Monoclinic Pb2SnSeS2 from first principles

Pb2SnSeS2 was modelled from Pb2SnS3 (Imm2) by replacing 33.3% of the S by Se in an ordered pattern.

The geometry is from r2SCAN (500 eV cutoff) under symmetry constraints. Values from the hybrid HSE06 and PBEsol follow a separate relaxation.

Computing times, on virtual CPUs of a shared AMD EPYC server
Method | k-points | One run
r2SCAN | 4×4×4 | 88 s on 1 CPU
PBEsol | 4×4×4 | 44 s on 1 CPU
r2SCAN+rVV10 | 4×4×4 | 50 s on 1 CPU
HSE06 | 2×2×2 | 1.7 min on 1 CPU
One run is the wall time to compute the 12-atom cell from scratch, at fixed geometry with those k-points, plus any analysis of its bands, orbitals and charges, which differs between methods. Semilocal runs correct the energies, forces and stresses of HSE06 for a coarse k-mesh, and a single run's time leaves them out.

Spin-orbit coupling is left out of the properties listed below, though the crystal holds Pb. The formation energy's elemental references include the S8 molecule. The HSE06 k-mesh is coarse, which can put its gap about 0.05 eV off.

The crystal is monoclinic (C2/c). Its primitive cell in fractional coordinates:
a, b, c = 7.344, 7.336, 7.353 Å; α, β, γ = 119.92°, 99.65°, 70.35°
S 0.2466 0.2491 0.9913
S 0.7466 0.7578 0.0087
S 0.2466 0.5939 0.6809
S 0.7466 0.413 0.3191
Se 0.7466 0.0884 0.67
Se 0.2466 0.9185 0.33
Sn 0.4966 0.5034 0
Sn 0.9966 0.0034 0
Pb 0.4996 0.1758 0.3278
Pb 0.9935 0.6589 0.3278
Pb 0.9996 0.348 0.6722
Pb 0.4935 0.8311 0.6722

Property | r2SCAN | HSE06 | PBEsol
Band gap (eV) | 0.24 | 0.41 | 0.00
Formation energy (eV/atom) | −0.585 | −0.500 | −0.514
Volume per atom (Å³) | 26.94 | 26.88 | 25.87
Bulk modulus (GPa) | n/a | n/a | 58
Shear modulus (GPa) | n/a | n/a | 32
Debye temperature from elasticity (K) | n/a | n/a | 236

The r2SCAN gap is so narrow that the bands may be crossed or inverted.

The polar vibrations of monochalcogenides of Ge, Sn or Pb are sensitive to the pseudopotential, the basis and, with a narrow gap or none, the k-mesh. Under one functional, two programs can differ on them by tens of cm⁻¹, and even on whether the cell is stable, so a difference between methods needn't come from the functional. At 0 K, r2SCAN finds it unstable, with imaginary vibration at the zone centre (down to 115i cm⁻¹).